Crystal record: Pb2NbIrO6 (Fm-3m)

This crystal was built from Ba2NbIrO6 (Fm-3m) by replacing Ba by Pb.

Quantum ESPRESSO relaxed the cell in PBEsol, with GBRV 1.5 ultrasoft PBEsol pseudopotentials, cutoffs of 45 Ry for the orbitals and 360 Ry for the density, and Gaussian smearing of 0.02 eV. A copy was also relaxed with the hybrid HSE06 (VASP) and the machine-learned potential SevenNet-l3i5.

Computing times, on virtual CPUs of a shared Intel Xeon server
Method | k-points | One run
PBEsol (Quantum ESPRESSO) | 6×6×6 | 4.2 min on 1 CPU
r2SCAN (VASP) | 6×6×6 | not given
HLE17 (VASP) | 6×6×6 | not given
HSE06 (VASP) | 3×3×3 | not given
SevenNet-l3i5 | n/a | 1.4 s on 1 CPU
PBEsol+DMFT (w2dynamics) | 12×12×12 | not given
One run is the wall time to compute the 10-atom cell from scratch, at fixed geometry with those k-points, plus any analysis of its bands, orbitals and charges, which differs between methods. Semilocal runs correct the energies, forces and stresses of HSE06 (VASP) for a coarse k-mesh, and a single run's time leaves them out. DMFT's k-points and times are for primitive cells, which can have fewer atoms, and one run covers its bands and all the iterations of its loop.

A machine-learned potential finds that this structure, once disturbed, distorts and gains at least 14 meV per atom. Spin-orbit coupling is left out of the properties listed below, though the crystal holds Ir and Pb. The HSE06 k-mesh is coarse, which can put its gap about 0.05 eV off.

data_Pb2NbIrO6
_symmetry_space_group_name_H-M 'Fm-3m'
_symmetry_Int_Tables_number 225
_cell_length_a 7.975
_cell_length_b 7.975
_cell_length_c 7.975
_cell_angle_alpha 90
_cell_angle_beta 90
_cell_angle_gamma 90
loop_
_atom_site_label
_atom_site_fract_x
_atom_site_fract_y
_atom_site_fract_z
O1 0 0 0.2518
Nb1 0 0 0.5
Pb1 0.25 0.25 0.25
Ir1 0 0 0

Property | Method and value
Band gap (eV) | PBEsol gives 0.58, HSE06 gives 2.09
Formation energy (eV/atom) | PBEsol gives −1.573, HSE06 gives −1.580, SevenNet-l3i5 gives −1.444
Volume per atom (Å³) | PBEsol gives 12.68, HSE06 gives 12.81, SevenNet-l3i5 gives 13.37
Bulk modulus (GPa) | PBEsol gives 204, SevenNet-l3i5 gives 200

In PBEsol the gap is direct; the valence edge is mainly Ir d and O p; the conduction edge is mainly Pb p. Dynamical mean-field theory (PBEsol+DMFT in w2dynamics; U = 3.1 eV and J = 0.48 eV on Nb d; a static U of 8 eV on O p) describes the paramagnet at 600 K. Such results depend on U and J, and a gap is typically 0.6 eV off. The paramagnet is an insulator, whose states are 2% Nb d just below the gap and 62% just above. It has a gap of about 1.3 eV and no large unscreened d moment.

At 0 K, PBEsol in the program VASP finds it unstable, with imaginary vibration at the zone centre (down to 135i cm⁻¹).